Relaxed structures: CuInO2

Films of CuInO2 with (11-20) faces were cut to different thicknesses. Each has the bulk's composition, and bare surfaces. The in-plane lattice was held at the bulk's, and all atoms relaxed.

The (11-20) surface of CuInO2 (R-3m), 5.0 Å film, relaxed in PBEsol (VASP):
12
Lattice="6.0773 0 0 -1.8032 5.4428 0 0 0 16.3103" pbc="T T F"
O 3.502 1.99 6.53
O 0.772 3.453 6.53
In 3.039 0 6.592
Cu -0.902 2.721 6.686
Cu 0 0 8.155
O 1.675 0.627 8.155
In 2.137 2.721 8.155
O 2.599 4.815 8.155
Cu -0.902 2.721 9.625
In 3.039 0 9.718
O 3.502 1.99 9.78
O 0.772 3.453 9.78

The (11-20) surface of CuInO2 (R-3m), 6.6 Å film, relaxed in PBEsol (VASP):
16
Lattice="6.0773 0 0 -1.8032 5.4428 0 0 0 17.9655" pbc="T T F"
O 3.507 1.978 6.474
O 0.767 3.465 6.474
In 3.039 0 6.709
Cu -0.902 2.721 6.65
In 2.137 2.721 7.996
Cu 0 0 8.339
O 1.702 0.613 8.253
O 2.572 4.829 8.253
Cu -0.902 2.721 9.626
O 3.473 2.108 9.713
O 0.801 3.335 9.713
In 3.039 0 9.969
Cu 0 0 11.315
In 2.137 2.721 11.257
O 1.668 0.744 11.491
O 2.606 4.699 11.491

The (11-20) surface of CuInO2 (R-3m), 8.3 Å film, relaxed in PBEsol (VASP):
20
Lattice="6.0773 0 0 -1.8032 5.4428 0 0 0 19.6207" pbc="T T F"
O 3.503 1.99 6.513
O 0.771 3.453 6.513
In 3.039 0 6.631
Cu -0.902 2.721 6.656
In 2.137 2.721 8.087
O 1.699 0.604 8.19
O 2.575 4.838 8.19
Cu 0 0 8.269
In 3.039 0 9.81
O 3.435 2.145 9.81
Cu -0.902 2.721 9.81
O 0.839 3.298 9.81
Cu 0 0 11.352
O 1.699 0.604 11.43
O 2.575 4.838 11.43
In 2.137 2.721 11.534
In 3.039 0 12.989
Cu -0.902 2.721 12.965
O 3.503 1.99 13.108
O 0.771 3.453 13.108

The (11-20) surface of CuInO2 (R-3m), 9.9 Å film, relaxed in PBEsol (VASP):
24
Lattice="6.0773 0 0 -1.8032 5.4428 0 0 0 21.2759" pbc="T T F"
O 3.504 1.984 6.495
O 0.77 3.458 6.495
In 3.039 0 6.669
Cu -0.902 2.721 6.66
In 2.137 2.721 8.044
O 1.701 0.604 8.226
O 2.573 4.839 8.226
Cu 0 0 8.288
Cu -0.902 2.721 9.742
O 3.443 2.142 9.761
O 0.831 3.3 9.761
In 3.039 0 9.882
In 2.137 2.721 11.394
Cu 0 0 11.534
O 1.733 0.579 11.515
O 2.541 4.864 11.515
Cu -0.902 2.721 12.988
O 3.474 2.118 13.05
O 0.8 3.325 13.05
In 3.039 0 13.232
Cu 0 0 14.616
In 2.137 2.721 14.607
O 1.671 0.737 14.781
O 2.603 4.706 14.781
